Relaxed structures: Rb3KZn2Pb2

Biaxial strain was applied to Rb3KZn2Pb2 in the (001) plane. Positive strain is tensile. Indices refer to the conventional cell of the ordered crystal (Pm). The atoms and the rest of the lattice relaxed, so that the only stress is the imposed one.

Rb3KZn2Pb2 (Pm), relaxed in r2SCAN (VASP):
{"group": "Pm", "cell": {"a": 6.905, "b": 6.689, "c": 7.19, "beta": 107.72}, "sites": [["K", "1b", 0.2839, 0.5, 0.3169], ["Pb", "1a", 0.2237, 0, 0.5635], ["Pb", "1b", 0.7026, 0.5, 0.0745], ["Rb", "1a", 0.6474, 0, 0.3226], ["Rb", "1a", 0.9929, 0, 0.994], ["Rb", "1b", 0.9455, 0.5, 0.6486], ["Zn", "2c", 0.4696, 0.2476, 0.8159]]}

Rb3KZn2Pb2 (Pm), -0.75% biaxial strain in the (001) plane, relaxed in r2SCAN (VASP):
{"group": "Pm", "cell": {"a": 6.855, "b": 6.638, "c": 7.25, "beta": 107.51}, "sites": [["K", "1b", 0.2802, 0.5, 0.3175], ["Pb", "1a", 0.2251, 0, 0.5626], ["Pb", "1b", 0.7015, 0.5, 0.0758], ["Rb", "1a", 0.6493, 0, 0.3212], ["Rb", "1a", 0.9972, 0, 0.9935], ["Rb", "1b", 0.941, 0.5, 0.6491], ["Zn", "2c", 0.4705, 0.2474, 0.8162]]}

Rb3KZn2Pb2 (Pm), -0.75% biaxial strain in the (001) plane, relaxed in PBEsol (GPAW):
{"group": "Pm", "cell": {"a": 6.809, "b": 6.53, "c": 7.145, "beta": 107.28}, "sites": [["K", "1b", 0.2836, 0.5, 0.3149], ["Pb", "1a", 0.2196, 0, 0.5609], ["Pb", "1b", 0.7077, 0.5, 0.0783], ["Rb", "1a", 0.6466, 0, 0.3241], ["Rb", "1a", 0.9967, 0, 0.9939], ["Rb", "1b", 0.9412, 0.5, 0.6485], ["Zn", "2c", 0.4699, 0.2488, 0.8157]]}

Rb3KZn2Pb2 (Pm), -1.5% biaxial strain in the (001) plane, relaxed in r2SCAN (VASP):
{"group": "Pm", "cell": {"a": 6.803, "b": 6.588, "c": 7.321, "beta": 107.28}, "sites": [["K", "1b", 0.277, 0.5, 0.3187], ["Pb", "1a", 0.2264, 0, 0.5618], ["Pb", "1b", 0.6995, 0.5, 0.0765], ["Rb", "1a", 0.002, 0, 0.9936], ["Rb", "1a", 0.6517, 0, 0.3205], ["Rb", "1b", 0.937, 0.5, 0.6502], ["Zn", "2c", 0.4708, 0.2479, 0.8154]]}

Rb3KZn2Pb2 (Pm), -1.5% biaxial strain in the (001) plane, relaxed in PBEsol (GPAW):
{"group": "Pm", "cell": {"a": 6.757, "b": 6.481, "c": 7.209, "beta": 107.05}, "sites": [["K", "1b", 0.2808, 0.5, 0.3159], ["Pb", "1a", 0.2206, 0, 0.56], ["Pb", "1b", 0.7064, 0.5, 0.0789], ["Rb", "1a", 0.0012, 0, 0.9939], ["Rb", "1a", 0.6487, 0, 0.3231], ["Rb", "1b", 0.9371, 0.5, 0.6488], ["Zn", "2c", 0.4702, 0.2485, 0.8157]]}

Rb3KZn2Pb2 (Pm), -2.25% biaxial strain in the (001) plane, relaxed in r2SCAN (VASP):
{"group": "Pm", "cell": {"a": 6.751, "b": 6.537, "c": 7.394, "beta": 107.06}, "sites": [["K", "1b", 0.2739, 0.5, 0.3191], ["Pb", "1a", 0.2285, 0, 0.5617], ["Pb", "1b", 0.6984, 0.5, 0.0773], ["Rb", "1a", 0.0061, 0, 0.993], ["Rb", "1a", 0.6539, 0, 0.3193], ["Rb", "1b", 0.9322, 0.5, 0.6499], ["Zn", "2c", 0.471, 0.2486, 0.8158]]}

Rb3KZn2Pb2 (Pm), -2.25% biaxial strain in the (001) plane, relaxed in PBEsol (GPAW):
{"group": "Pm", "cell": {"a": 6.706, "b": 6.431, "c": 7.277, "beta": 106.8}, "sites": [["K", "1b", 0.278, 0.5, 0.3167], ["Pb", "1a", 0.2219, 0, 0.5594], ["Pb", "1b", 0.7046, 0.5, 0.0791], ["Rb", "1a", 0.0053, 0, 0.9935], ["Rb", "1a", 0.651, 0, 0.3224], ["Rb", "1b", 0.9334, 0.5, 0.6494], ["Zn", "2c", 0.4704, 0.2482, 0.8158]]}

Rb3KZn2Pb2 (Pm), -2.25% biaxial strain in the (001) plane, other dimensions held, relaxed in r2SCAN (VASP):
{"group": "Pm", "cell": {"a": 6.751, "b": 6.537, "c": 7.172, "beta": 107.33}, "sites": [["K", "1b", 0.2795, 0.5, 0.3161], ["Pb", "1a", 0.2228, 0, 0.5602], ["Pb", "1b", 0.7053, 0.5, 0.0797], ["Rb", "1a", 0.6492, 0, 0.3218], ["Rb", "1a", 0.9996, 0, 0.9941], ["Rb", "1b", 0.9378, 0.5, 0.6479], ["Zn", "2c", 0.4705, 0.2491, 0.8161]]}

Rb3KZn2Pb2 (Pm), -2.25% biaxial strain in the (001) plane, other dimensions held, relaxed in PBEsol (GPAW):
{"group": "Pm", "cell": {"a": 6.706, "b": 6.431, "c": 7.07, "beta": 107.15}, "sites": [["K", "1b", 0.2828, 0.5, 0.3138], ["Pb", "1a", 0.2166, 0, 0.5574], ["Pb", "1b", 0.7106, 0.5, 0.082], ["Rb", "1a", 0.6465, 0, 0.3249], ["Rb", "1a", 0.999, 0, 0.9942], ["Rb", "1b", 0.9389, 0.5, 0.6484], ["Zn", "2c", 0.4703, 0.2488, 0.8156]]}
